Computed properties of BaSrPb4As4 (P2/m)

This crystal was derived from SrGe2P2 (R-3m) by replacing 50% of the Sr by Ba in an ordered pattern, then replacing P by As, then replacing Ge by Pb.

We optimised the atoms and lattice with plane-wave r2SCAN+rVV10 in our DFT code, keeping the symmetry. We then ran the hybrid HSE06 (VASP) on the result. For comparison we relaxed it with rVV10 (our DFT code) and r2SCAN+rVV10+SOC (our DFT code).

Computing times, on virtual CPUs of a shared AMD EPYC server
Method | k-points | One run
r2SCAN+rVV10 (our DFT code) | 6×4×3 | 47 s on 2 CPUs
r2SCAN+rVV10 (VASP) | 6×4×3 | not given
rVV10 (our DFT code) | 6×4×3 | 69 s on 1 CPU
r2SCAN+rVV10+SOC (our DFT code) | 6×4×3 | 56 s on 4 CPUs
HSEsol (our DFT code) | 3×2×2 | 80 s on 1 CPU
HSE06 (VASP) | 3×2×2 | not given
One run is the wall time to compute the 10-atom cell from scratch, at fixed geometry with those k-points, plus any analysis of its bands, orbitals and charges, which differs between methods.

A review of the runs doubts the band gap from HSEsol (our DFT code) and HSE06 (VASP), as the k-mesh, or the interpolation on it, may be too coarse.

The crystal is monoclinic, P2/m (No. 10), with a = 7.500 Å, b = 4.339 Å, c = 9.784 Å, β = 104.7°. Its sites are As 2n (0.102, 1/2, 0.785), 2m (0.409, 0, 0.208); Pb 2m (0.214, 0, 0.635), 2n (0.286, 1/2, 0.356); Ba 1a (0, 0, 0); Sr 1e (1/2, 1/2, 0). Ba has 6 As at 3.22 to 3.24 Å; Sr has 6 As at 3.16 to 3.19 Å.

Property | Method and value
Band gap (eV) | r2SCAN+rVV10 gives 0.02, HSE06 gives 0.13, rVV10 gives 0.00, r2SCAN+rVV10+SOC gives 0.13
Formation energy (eV/atom) | r2SCAN+rVV10 gives −0.696, rVV10 gives −0.563, r2SCAN+rVV10+SOC gives −0.655
Volume per atom (Å³) | r2SCAN+rVV10 gives 30.80, rVV10 gives 32.28, r2SCAN+rVV10+SOC gives 30.71
Bulk modulus (GPa) | rVV10 gives 35
Shear modulus (GPa) | rVV10 gives 20
Debye temperature from elasticity (K) | rVV10 gives 178

The r2SCAN+rVV10 gap is so narrow that the bands may be crossed or inverted.

At 0 K, r2SCAN+rVV10 finds no imaginary vibration at the zone centre.